Computed properties of Ti3Mo3PdAl (R3)

Ti3Mo3PdAl was derived from Ti3Mo3PtAl (R3; itself made from Mo3Pt by substitution) by replacing Pt by Pd.

Method
We optimised the atoms and lattice with plane-wave r2SCAN, keeping the symmetry. For comparison we relaxed it with the hybrid HSE06, PBEsol and the machine-learned potential PET-MAD-S 1.6.

Computing times, on virtual CPUs of a shared Intel Xeon server
Method | k-points | One run
r2SCAN | 7×7×7 | 1.7 min on 1 CPU
PBEsol | 7×7×7 | 78 s on 1 CPU
r2SCAN+D3(BJ) | 7×7×7 | 87 s on 1 CPU
HSE06 | 6×6×6 | 2.1 min on 4 CPUs
PET-MAD-S 1.6 | n/a | under 1 s on 1 CPU
One run is the wall time to compute the 8-atom cell from scratch, at fixed geometry with those k-points, plus any analysis of its bands, orbitals and charges, which differs between methods.

HSE06 tends to make a metal's bands too wide and its moments too large, so a GGA is often nearer to measurement. The density of states is a broadened average over interpolated bands, and can be 20% or more from the value at the Fermi level itself.

Structure
The crystal is trigonal (R3). Its primitive cell in fractional coordinates:
a, b, c = 4.996, 4.996, 4.996 Å; α, β, γ = 89.85°, 89.85°, 89.85°
Al 0.499 0.499 0.499
Ti 0.2442 0.5075 0.9917
Ti 0.9917 0.2442 0.5075
Ti 0.5075 0.9917 0.2442
Mo 0.7452 0.5076 0.9942
Mo 0.9942 0.7452 0.5076
Mo 0.5076 0.9942 0.7452
Pd 0.0106 0.0106 0.0106

Stability
At 0 K, r2SCAN finds no imaginary vibration in a supercell of 64 atoms.

Properties
Property | r2SCAN | HSE06 | PBEsol | PET-MAD-S 1.6
Formation energy (eV/atom) | −0.266 | −0.252 | −0.269 | −0.262
Volume per atom (Å³) | 15.59 | 15.42 | 15.25 | 15.47
Bulk modulus (GPa) | n/a | n/a | 190 | 171
Density of states at E_F (states/eV per atom) | 0.98 | 0.66 | 1.06 | n/a
Shear modulus (GPa) | n/a | n/a | 84 | 84
Debye temperature from elasticity (K) | n/a | n/a | 445 | 443
Highest phonon at Γ (cm⁻¹) | n/a | n/a | 333 | 331

It has no band gap in r2SCAN, and the states at the Fermi level are mainly Mo d and Ti d. It has none in HSE06 either. The force field EAM disagrees on the volume per atom, giving 16.99 Å³.